Relaxed structures: ReSSe

In ReSSe at 1 GPa, every Re atom was replaced by Nb, Mo, Sn or Pt. Each began in the structure of ReSSe, and the atoms and the lattice relaxed at 1 GPa within its symmetry.

ReSSe (P63mc), at 1 GPa, relaxed in r2SCAN+D3(BJ) (VASP):
{"group": "P6_3mc", "cell": {"a": 3.197, "c": 12.41}, "sites": [["Re", "2b", "1/3", "2/3", 0.7574], ["S", "2b", "1/3", "2/3", 0.3766], ["Se", "2b", "1/3", "2/3", 0.116]]}

NbSSe (P63mc), at 1 GPa, relaxed in r2SCAN+D3(BJ) (VASP):
{"group": "P6_3mc", "cell": {"a": 3.381, "c": 12.363}, "sites": [["Nb", "2b", "1/3", "2/3", 0.7558], ["S", "2b", "1/3", "2/3", 0.377], ["Se", "2b", "1/3", "2/3", 0.1173]]}

NbSSe (P63mc), at 1 GPa, relaxed in rev-vdW-DF2 (VASP):
{"group": "P6_3mc", "cell": {"a": 3.373, "c": 12.365}, "sites": [["Nb", "2b", "1/3", "2/3", 0.756], ["S", "2b", "1/3", "2/3", 0.3784], ["Se", "2b", "1/3", "2/3", 0.1155]]}

MoSSe (P63mc), at 1 GPa, relaxed in r2SCAN+D3(BJ) (VASP):
{"group": "P6_3mc", "cell": {"a": 3.224, "c": 12.459}, "sites": [["Mo", "2b", "1/3", "2/3", 0.7547], ["S", "2b", "1/3", "2/3", 0.3766], ["Se", "2b", "1/3", "2/3", 0.1187]]}

MoSSe (P63mc), at 1 GPa, relaxed in rev-vdW-DF2 (VASP):
{"group": "P6_3mc", "cell": {"a": 3.224, "c": 12.459}, "sites": [["Mo", "2b", "1/3", "2/3", 0.7549], ["S", "2b", "1/3", "2/3", 0.378], ["Se", "2b", "1/3", "2/3", 0.1171]]}

SnSSe (P63mc), at 1 GPa, relaxed in r2SCAN+D3(BJ) (VASP):
{"group": "P6_3mc", "cell": {"a": 3.657, "c": 12.103}, "sites": [["S", "2b", "1/3", "2/3", 0.3845], ["Se", "2b", "1/3", "2/3", 0.1117], ["Sn", "2b", "1/3", "2/3", 0.7538]]}

SnSSe (P63mc), at 1 GPa, relaxed in rev-vdW-DF2 (VASP):
{"group": "P6_3mc", "cell": {"a": 3.732, "c": 11.444}, "sites": [["S", "2b", "1/3", "2/3", 0.395], ["Se", "2b", "1/3", "2/3", 0.1011], ["Sn", "2b", "1/3", "2/3", 0.7539]]}

PtSSe (P63mc), at 1 GPa, relaxed in r2SCAN+D3(BJ) (VASP):
{"group": "P6_3mc", "cell": {"a": 3.496, "c": 10.813}, "sites": [["Pt", "2b", "1/3", "2/3", 0.7552], ["S", "2b", "1/3", "2/3", 0.3823], ["Se", "2b", "1/3", "2/3", 0.1124]]}

PtSSe (P63mc), at 1 GPa, relaxed in rev-vdW-DF2 (VASP):
{"group": "P6_3mc", "cell": {"a": 3.495, "c": 10.803}, "sites": [["Pt", "2b", "1/3", "2/3", 0.7559], ["S", "2b", "1/3", "2/3", 0.3856], ["Se", "2b", "1/3", "2/3", 0.1085]]}
